Relaxed structures: SrAu2O4

In SrAu2O4, every Sr atom was replaced by Ca, Ba or Pb. Each began in the structure of SrAu2O4, and the atoms and the lattice relaxed within its symmetry.

SrAu2O4 (I41/a), relaxed in PBEsol (GPAW):
{"group": "I4_1/a", "origin": 2, "cell": {"a": 6.197, "c": 10.249}, "sites": [["Au", "8c", 0, 0, 0], ["O", "16f", 0.1514, 0.4648, 0.826], ["Sr", "4b", 0, 0.25, 0.625]]}

SrAu2O4 (I41/a), relaxed in PW91 (SIESTA):
{"group": "I4_1/a", "origin": 2, "cell": {"a": 6.257, "c": 10.307}, "sites": [["Au", "8c", 0, 0, 0], ["O", "16f", 0.1509, 0.4641, 0.8252], ["Sr", "4b", 0, 0.25, 0.625]]}

CaAu2O4 (I41/a), relaxed in r2SCAN (VASP):
{"group": "I4_1/a", "origin": 2, "cell": {"a": 6.021, "c": 10.087}, "sites": [["Au", "8c", 0, 0, 0], ["Ca", "4b", 0, 0.25, 0.625], ["O", "16f", 0.1558, 0.4551, 0.8253]]}

CaAu2O4 (I41/a), relaxed in PBEsol (GPAW):
{"group": "I4_1/a", "origin": 2, "cell": {"a": 6.005, "c": 10.119}, "sites": [["Au", "8c", 0, 0, 0], ["Ca", "4b", 0, 0.25, 0.625], ["O", "16f", 0.1572, 0.4512, 0.8248]]}

CaAu2O4 (I41/a), relaxed in PW91 (SIESTA):
{"group": "I4_1/a", "origin": 2, "cell": {"a": 6.061, "c": 10.17}, "sites": [["Au", "8c", 0, 0, 0], ["Ca", "4b", 0, 0.25, 0.625], ["O", "16f", 0.1562, 0.4503, 0.8236]]}

BaAu2O4 (I41/a), relaxed in PBEsol (GPAW):
{"group": "I4_1/a", "origin": 2, "cell": {"a": 6.448, "c": 10.345}, "sites": [["Au", "8c", 0, 0, 0], ["Ba", "4b", 0, 0.25, 0.625], ["O", "16f", 0.1484, 0.4803, 0.8279]]}

BaAu2O4 (I41/a), relaxed in PW91 (SIESTA):
{"group": "I4_1/a", "origin": 2, "cell": {"a": 6.504, "c": 10.416}, "sites": [["Au", "8c", 0, 0, 0], ["Ba", "4b", 0, 0.25, 0.625], ["O", "16f", 0.1483, 0.4791, 0.8273]]}

PbAu2O4 (I41/a), relaxed in PBEsol (GPAW):
{"group": "I4_1/a", "origin": 2, "cell": {"a": 6.224, "c": 10.3}, "sites": [["Au", "8c", 0, 0, 0], ["O", "16f", 0.1494, 0.4667, 0.826], ["Pb", "4b", 0, 0.25, 0.625]]}

PbAu2O4 (I41/a), relaxed in PW91 (SIESTA):
{"group": "I4_1/a", "origin": 2, "cell": {"a": 6.31, "c": 10.364}, "sites": [["Au", "8c", 0, 0, 0], ["O", "16f", 0.149, 0.4676, 0.8254], ["Pb", "4b", 0, 0.25, 0.625]]}

CaAu2O4 (I41/a), held on the lattice of SrAu2O4, relaxed in r2SCAN (VASP):
{"group": "I4_1/a", "origin": 2, "cell": {"a": 6.218, "c": 10.212}, "sites": [["Au", "8c", 0, 0, 0], ["Ca", "4b", 0, 0.25, 0.625], ["O", "16f", 0.16, 0.4636, 0.828]]}

CaAu2O4 (I41/a), held on the lattice of SrAu2O4, relaxed in PBEsol (GPAW):
{"group": "I4_1/a", "origin": 2, "cell": {"a": 6.196, "c": 10.25}, "sites": [["Au", "8c", 0, 0, 0], ["Ca", "4b", 0, 0.25, 0.625], ["O", "16f", 0.1621, 0.4599, 0.8278]]}

CaAu2O4 (I41/a), held on the lattice of SrAu2O4, relaxed in PW91 (SIESTA):
{"group": "I4_1/a", "origin": 2, "cell": {"a": 6.257, "c": 10.308}, "sites": [["Au", "8c", 0, 0, 0], ["Ca", "4b", 0, 0.25, 0.625], ["O", "16f", 0.1602, 0.4586, 0.8261]]}
